Relaxed structures: GaAlBN3

In GaAlBN3, every Al atom was replaced by Y, In or Sb. Each began in the structure of GaAlBN3, and the atoms and the lattice relaxed within its symmetry.

GaAlBN3 (P3m1), unstable to distortion according to a learned potential, relaxed in rev-vdW-DF2 (VASP):
{"group": "P3m1", "cell": {"a": 3.004, "c": 20.901}, "sites": [["Al", "1a", 0, 0, 0.577], ["Al", "1a", 0, 0, 0.751], ["B", "1a", 0, 0, 0.0862], ["B", "1a", 0, 0, 0.412], ["Ga", "1a", 0, 0, 0.2486], ["Ga", "1a", 0, 0, 0.9227], ["N", "1b", "1/3", "2/3", 0.2504], ["N", "1b", "1/3", "2/3", 0.5774], ["N", "1b", "1/3", "2/3", 0.9247], ["N", "1c", "2/3", "1/3", 0.0863], ["N", "1c", "2/3", "1/3", 0.4121], ["N", "1c", "2/3", "1/3", 0.7515]]}

GaInBN3 (P3m1), unstable to distortion according to a learned potential, relaxed in rev-vdW-DF2 (VASP):
{"group": "P3m1", "cell": {"a": 2.907, "c": 19.978}, "sites": [["B", "1a", 0, 0, 0.0668], ["B", "1a", 0, 0, 0.396], ["Ga", "1a", 0, 0, 0.2174], ["Ga", "1a", 0, 0, 0.8858], ["In", "1a", 0, 0, 0.5796], ["In", "1a", 0, 0, 0.7369], ["N", "1b", "1/3", "2/3", 0.2423], ["N", "1b", "1/3", "2/3", 0.6633], ["N", "1b", "1/3", "2/3", 0.9337], ["N", "1c", "2/3", "1/3", 0.0699], ["N", "1c", "2/3", "1/3", 0.3969], ["N", "1c", "2/3", "1/3", 0.8114]]}

GaSbBN3 (P3m1), unstable to distortion according to a learned potential, relaxed in rev-vdW-DF2 (VASP):
{"group": "P3m1", "cell": {"a": 3.007, "c": 21.864}, "sites": [["B", "1a", 0, 0, 0.0843], ["B", "1a", 0, 0, 0.391], ["Ga", "1a", 0, 0, 0.2346], ["Ga", "1a", 0, 0, 0.9256], ["N", "1b", "1/3", "2/3", 0.2439], ["N", "1b", "1/3", "2/3", 0.6072], ["N", "1b", "1/3", "2/3", 0.9381], ["N", "1c", "2/3", "1/3", 0.0852], ["N", "1c", "2/3", "1/3", 0.3919], ["N", "1c", "2/3", "1/3", 0.7983], ["Sb", "1a", 0, 0, 0.5545], ["Sb", "1a", 0, 0, 0.7456]]}

GaSbBN3 (P3m1), held on the lattice of GaAlBN3, relaxed in rev-vdW-DF2 (VASP):
{"group": "P3m1", "cell": {"a": 3.004, "c": 20.911}, "sites": [["B", "1a", 0, 0, 0.0849], ["B", "1a", 0, 0, 0.3896], ["Ga", "1a", 0, 0, 0.2328], ["Ga", "1a", 0, 0, 0.9263], ["N", "1b", "1/3", "2/3", 0.2443], ["N", "1b", "1/3", "2/3", 0.6073], ["N", "1b", "1/3", "2/3", 0.9407], ["N", "1c", "2/3", "1/3", 0.0859], ["N", "1c", "2/3", "1/3", 0.3907], ["N", "1c", "2/3", "1/3", 0.8005], ["Sb", "1a", 0, 0, 0.5519], ["Sb", "1a", 0, 0, 0.7452]]}
